Relaxed structures: Sc2InN3

A uniaxial stress strained Sc2InN3 along [0001]. Positive strain is tensile. Indices refer to the conventional cell of the ordered crystal (P-3m1). On the cubic axes of the simpler crystal in which Sc and In aren't told apart, [0001] is of the type <111>. The atoms and the rest of the lattice relaxed, so that the only stress is the imposed one.

Sc2InN3 (P-3m1), -2% uniaxial strain along [0001], relaxed in r2SCAN:
{"group": "P-3m1", "cell": {"a": 3.245, "c": 7.664}, "sites": [["In", "1b", 0, 0, 0.5], ["N", "1a", 0, 0, 0], ["N", "2d", "1/3", "2/3", 0.675], ["Sc", "2d", "1/3", "2/3", 0.1659]]}

Sc2InN3 (P-3m1), -1% uniaxial strain along [0001], relaxed in r2SCAN:
{"group": "P-3m1", "cell": {"a": 3.238, "c": 7.742}, "sites": [["In", "1b", 0, 0, 0.5], ["N", "1a", 0, 0, 0], ["N", "2d", "1/3", "2/3", 0.675], ["Sc", "2d", "1/3", "2/3", 0.1658]]}

Sc2InN3 (P-3m1), +1% uniaxial strain along [0001], relaxed in r2SCAN:
{"group": "P-3m1", "cell": {"a": 3.226, "c": 7.899}, "sites": [["In", "1b", 0, 0, 0.5], ["N", "1a", 0, 0, 0], ["N", "2d", "1/3", "2/3", 0.675], ["Sc", "2d", "1/3", "2/3", 0.1656]]}

Sc2InN3 (P-3m1), +2% uniaxial strain along [0001], relaxed in r2SCAN:
{"group": "P-3m1", "cell": {"a": 3.221, "c": 7.977}, "sites": [["In", "1b", 0, 0, 0.5], ["N", "1a", 0, 0, 0], ["N", "2d", "1/3", "2/3", 0.675], ["Sc", "2d", "1/3", "2/3", 0.1655]]}

Sc2InN3 (P-3m1), +2% uniaxial strain along [0001], other dimensions held, relaxed in r2SCAN:
{"group": "P-3m1", "cell": {"a": 3.232, "c": 7.977}, "sites": [["In", "1b", 0, 0, 0.5], ["N", "1a", 0, 0, 0], ["N", "2d", "1/3", "2/3", 0.6751], ["Sc", "2d", "1/3", "2/3", 0.1655]]}
